Relaxed structures: Rb4PdPtC4

Shear strain was applied to Rb4PdPtC4 between [010] and [100]. The strain is the decrease of the right angle between them, in hundredths of a radian. Indices refer to the conventional cell of the ordered crystal (C2/m). On the hexagonal axes of the simpler crystal in which Pt and Pd aren't told apart, [010] is of the type <11-20>. Only the atoms relaxed in the strained cells.

Rb4PdPtC4 (C2/m), +1.5% shear strain between [010] and [100], relaxed in PBEsol (GPAW):
{"group": "P-1", "cell": {"a": 5.33, "b": 7.42, "c": 7.453, "alpha": 76.72, "beta": 69.15, "gamma": 69.81}, "sites": [["C", "2i", 0.1882, 0.8118, 0.8117], ["C", "2i", 0.3099, 0.6898, 0.6897], ["Pd", "1h", 0.5, 0.5, 0.5], ["Pt", "1a", 0, 0, 0], ["Rb", "2i", 0.1379, 0.1942, 0.5284], ["Rb", "2i", 0.3626, 0.3049, 0.9723]]}

Rb4PdPtC4 (C2/m), +3% shear strain between [010] and [100], relaxed in PBEsol (GPAW):
{"group": "P-1", "cell": {"a": 5.33, "b": 7.383, "c": 7.449, "alpha": 76.98, "beta": 69.24, "gamma": 70.57}, "sites": [["C", "2i", 0.1883, 0.8118, 0.8117], ["C", "2i", 0.3095, 0.6898, 0.6897], ["Pd", "1h", 0.5, 0.5, 0.5], ["Pt", "1a", 0, 0, 0], ["Rb", "2i", 0.137, 0.1943, 0.5285], ["Rb", "2i", 0.3639, 0.3049, 0.9723]]}

Rb4PdPtC4 (C2/m), +4.5% shear strain between [010] and [100], relaxed in PBEsol (GPAW):
{"group": "P-1", "cell": {"a": 5.331, "b": 7.347, "c": 7.444, "alpha": 77.23, "beta": 69.33, "gamma": 71.33}, "sites": [["C", "2i", 0.1883, 0.8118, 0.8118], ["C", "2i", 0.3092, 0.6898, 0.6897], ["Pd", "1h", 0.5, 0.5, 0.5], ["Pt", "1a", 0, 0, 0], ["Rb", "2i", 0.1361, 0.1943, 0.5286], ["Rb", "2i", 0.3652, 0.3049, 0.9722]]}
